Relaxed structures: MoWTe4

A uniaxial stress strained MoWTe4 along [010]. Positive strain is tensile. Indices refer to the conventional cell of the ordered crystal (C2/m). On the hexagonal axes of the simpler crystal in which W and Mo aren't told apart, [010] is of the type <11-20>. The atoms and the rest of the lattice relaxed, so that the only stress is the imposed one.

MoWTe4 (C2/m), -0.5% uniaxial strain along [010], relaxed in rVV10:
{"group": "C2/m", "cell": {"a": 29.177, "b": 3.58, "c": 6.242, "beta": 102.35}, "sites": [["Mo", "4i", 0.125, 0.5, 0.2928], ["Te", "4i", 0.0607, 0, 0.3944], ["Te", "4i", 0.0609, 0.5, 0.8953], ["Te", "4i", 0.1891, 0.5, 0.0235], ["Te", "4i", 0.1893, 0, 0.5228], ["W", "4i", 0.125, 0, 0.7907]]}

MoWTe4 (C2/m), -1% uniaxial strain along [010], relaxed in rVV10:
{"group": "C2/m", "cell": {"a": 29.206, "b": 3.562, "c": 6.248, "beta": 102.35}, "sites": [["Mo", "4i", 0.125, 0.5, 0.2927], ["Te", "4i", 0.0607, 0, 0.3947], ["Te", "4i", 0.0609, 0.5, 0.8956], ["Te", "4i", 0.1891, 0.5, 0.0239], ["Te", "4i", 0.1893, 0, 0.5232], ["W", "4i", 0.125, 0, 0.7905]]}

MoWTe4 (C2/m), -1.5% uniaxial strain along [010], relaxed in rVV10:
{"group": "C2/m", "cell": {"a": 29.239, "b": 3.544, "c": 6.254, "beta": 102.35}, "sites": [["Mo", "4i", 0.125, 0.5, 0.293], ["Te", "4i", 0.0607, 0, 0.3953], ["Te", "4i", 0.0609, 0.5, 0.8963], ["Te", "4i", 0.1892, 0.5, 0.0246], ["Te", "4i", 0.1893, 0, 0.5239], ["W", "4i", 0.125, 0, 0.7907]]}

MoWTe4 (C2/m), -1.5% uniaxial strain along [010], other dimensions held, relaxed in rVV10:
{"group": "C2/m", "cell": {"a": 29.138, "b": 3.544, "c": 6.237, "beta": 102.32}, "sites": [["Mo", "4i", 0.125, 0.5, 0.2929], ["Te", "4i", 0.0604, 0, 0.395], ["Te", "4i", 0.0606, 0.5, 0.896], ["Te", "4i", 0.1894, 0.5, 0.0245], ["Te", "4i", 0.1896, 0, 0.5237], ["W", "4i", 0.125, 0, 0.7907]]}
